Crystal record: Cs3PtO2 (P42/mnm)

Cs3PtO2 was modelled from Rb3PtO2 (P42/mnm; itself made from Rb3NiO2 by substitution) by replacing Rb by Cs.

VASP relaxed the cell in PBE, with PBE PAW potentials (O, Cs_sv, Pt), a 520 eV cutoff, Gaussian smearing of 0.1 eV. A copy was also relaxed with the machine-learned potential MACE-MPA-0.

Computing times, on virtual CPUs of a shared server
Method | k-points | One run
PBE (VASP) | 5×5×5 | 3.6 min on 2 CPUs
LAK (VASP) | 5×5×5 | 4.9 min on 6 CPUs
MACE-MPA-0 | n/a | under 1 s on 1 CPU
One run is the wall time to compute the 12-atom cell from scratch, at fixed geometry with those k-points, plus any analysis of its bands, orbitals and charges, which differs between methods.

The density of states is a broadened average over interpolated bands, and can be 20% or more from the value at the Fermi level itself. The orbitals' densities at the program's own Fermi level add up to more than the PBE density of states. Two such values in three are over 10% too low, and some by half.

The crystal is tetragonal, P42/mnm (No. 136), with a = 6.754 Å, c = 7.959 Å. Its sites are O 4g (0.204, 0.796, 0); Cs 4d (0, 1/2, 1/4), 2b (0, 0, 1/2); Pt 2a (0, 0, 0).

Method | Formation energy (eV/atom) | Volume per atom (Å³) | Bulk modulus (GPa) | Density of states within 0.4 eV of E_F (states/eV per atom)
PBE | −0.928 | 30.25 | n/a | 0.74
MACE-MPA-0 | −1.039 | 29.18 | 26 | n/a

It has no band gap in PBE, and the states at the Fermi level are mainly Pt d and O p.

At 0 K, MACE-MPA-0 finds a vibration that is very soft or unstable.